Relaxed structures: PbSnNb2O6

Biaxial strain was applied to PbSnNb2O6 in the (100) plane. Positive strain is tensile. The atoms and the rest of the lattice relaxed, so that the only stress is the imposed one.

PbSnNb2O6 (P4/mmm), +0.8% biaxial strain in the (100) plane, relaxed in PBEsol (VASP):
{"group": "Pmmm", "cell": {"a": 4.011, "b": 4.063, "c": 8.115}, "sites": [["Nb", "2q", 0, 0, 0.2508], ["O", "1a", 0, 0, 0], ["O", "1c", 0, 0, 0.5], ["O", "2r", 0, 0.5, 0.2506], ["O", "2s", 0.5, 0, 0.2505], ["Pb", "1f", 0.5, 0.5, 0], ["Sn", "1h", 0.5, 0.5, 0.5]]}

PbSnNb2O6 (P4/mmm), +1.6% biaxial strain in the (100) plane, relaxed in PBEsol (VASP):
{"group": "Pmmm", "cell": {"a": 3.991, "b": 4.096, "c": 8.179}, "sites": [["Nb", "2q", 0, 0, 0.2508], ["O", "1a", 0, 0, 0], ["O", "1c", 0, 0, 0.5], ["O", "2r", 0, 0.5, 0.2506], ["O", "2s", 0.5, 0, 0.2503], ["Pb", "1f", 0.5, 0.5, 0], ["Sn", "1h", 0.5, 0.5, 0.5]]}

PbSnNb2O6 (P4/mmm), +2.4% biaxial strain in the (100) plane, relaxed in PBEsol (VASP):
{"group": "Pmmm", "cell": {"a": 3.973, "b": 4.128, "c": 8.243}, "sites": [["Nb", "2q", 0, 0, 0.2509], ["O", "1a", 0, 0, 0], ["O", "1c", 0, 0, 0.5], ["O", "2r", 0, 0.5, 0.2506], ["O", "2s", 0.5, 0, 0.2502], ["Pb", "1f", 0.5, 0.5, 0], ["Sn", "1h", 0.5, 0.5, 0.5]]}

PbSnNb2O6 (P4/mmm), +2.4% biaxial strain in the (100) plane, other dimensions held, relaxed in PBEsol (VASP):
{"group": "Pmmm", "cell": {"a": 4.031, "b": 4.128, "c": 8.243}, "sites": [["Nb", "2q", 0, 0, 0.2508], ["O", "1a", 0, 0, 0], ["O", "1c", 0, 0, 0.5], ["O", "2r", 0, 0.5, 0.2505], ["O", "2s", 0.5, 0, 0.2503], ["Pb", "1f", 0.5, 0.5, 0], ["Sn", "1h", 0.5, 0.5, 0.5]]}
